Relaxed structures: H

Hydrostatic pressure was applied to H. The atoms and the lattice relaxed at each pressure.

H (I4/mmm), relaxed in HSE06+D3 (VASP) (doubtful: two programs disagree under rVV10):
{"group": "I4/mmm", "cell": {"a": 3.172, "c": 4.195}, "sites": [["H", "4e", 0, 0, 0.0887]]}

H (I4/mmm), relaxed in rVV10 (Quantum ESPRESSO) (doubtful: two programs disagree under rVV10):
{"group": "I4/mmm", "cell": {"a": 3.19, "c": 4.209}, "sites": [["H", "4e", 0, 0, 0.0901]]}

H (I4/mmm), relaxed in r2SCAN+D3(BJ) (our DFT code) (doubtful: two programs disagree under rVV10):
{"group": "I4/mmm", "cell": {"a": 3.399, "c": 4.462}, "sites": [["H", "4e", 0, 0, 0.0832]]}

H (I4/mmm), relaxed in LDA (ABINIT):
{"group": "I4/mmm", "cell": {"a": 2.815, "c": 3.858}, "sites": [["H", "4e", 0, 0, 0.0998]]}

H (I4/mmm), at 1 GPa, relaxed in HSE06+D3 (VASP) (doubtful: two programs disagree under rVV10):
{"group": "I4/mmm", "cell": {"a": 2.941, "c": 3.908}, "sites": [["H", "4e", 0, 0, 0.0951]]}

H (I4/mmm), at 1 GPa, relaxed in rVV10 (Quantum ESPRESSO) (doubtful: two programs disagree under rVV10):
{"group": "I4/mmm", "cell": {"a": 2.915, "c": 3.89}, "sites": [["H", "4e", 0, 0, 0.0974]]}

H (I4/mmm), at 1 GPa, relaxed in r2SCAN+D3(BJ) (our DFT code) (doubtful: two programs disagree under rVV10):
{"group": "I4/mmm", "cell": {"a": 2.92, "c": 4.026}, "sites": [["H", "4e", 0, 0, 0.0921]]}

H (I4/mmm), at 1 GPa, relaxed in LDA (ABINIT):
{"group": "I4/mmm", "cell": {"a": 2.687, "c": 3.721}, "sites": [["H", "4e", 0, 0, 0.1034]]}

H (I4/mmm), at 2 GPa, relaxed in HSE06+D3 (VASP) (doubtful: two programs disagree under rVV10):
{"group": "I4/mmm", "cell": {"a": 2.816, "c": 3.8}, "sites": [["H", "4e", 0, 0, 0.0977]]}

H (I4/mmm), at 2 GPa, relaxed in rVV10 (Quantum ESPRESSO) (doubtful: two programs disagree under rVV10):
{"group": "I4/mmm", "cell": {"a": 2.779, "c": 3.814}, "sites": [["H", "4e", 0, 0, 0.0992]]}

H (I4/mmm), at 2 GPa, relaxed in r2SCAN+D3(BJ) (our DFT code) (doubtful: two programs disagree under rVV10):
{"group": "I4/mmm", "cell": {"a": 2.789, "c": 3.852}, "sites": [["H", "4e", 0, 0, 0.0961]]}

H (I4/mmm), at 2 GPa, relaxed in LDA (ABINIT):
{"group": "I4/mmm", "cell": {"a": 2.61, "c": 3.634}, "sites": [["H", "4e", 0, 0, 0.1058]]}

H (I4/mmm), at 3 GPa, relaxed in HSE06+D3 (VASP) (doubtful: two programs disagree under rVV10):
{"group": "I4/mmm", "cell": {"a": 2.741, "c": 3.693}, "sites": [["H", "4e", 0, 0, 0.1004]]}

H (I4/mmm), at 3 GPa, relaxed in rVV10 (Quantum ESPRESSO) (doubtful: two programs disagree under rVV10):
{"group": "I4/mmm", "cell": {"a": 2.702, "c": 3.727}, "sites": [["H", "4e", 0, 0, 0.1015]]}

H (I4/mmm), at 3 GPa, relaxed in r2SCAN+D3(BJ) (our DFT code) (doubtful: two programs disagree under rVV10):
{"group": "I4/mmm", "cell": {"a": 2.705, "c": 3.746}, "sites": [["H", "4e", 0, 0, 0.0987]]}

H (I4/mmm), at 3 GPa, relaxed in LDA (ABINIT):
{"group": "I4/mmm", "cell": {"a": 2.554, "c": 3.57}, "sites": [["H", "4e", 0, 0, 0.1076]]}
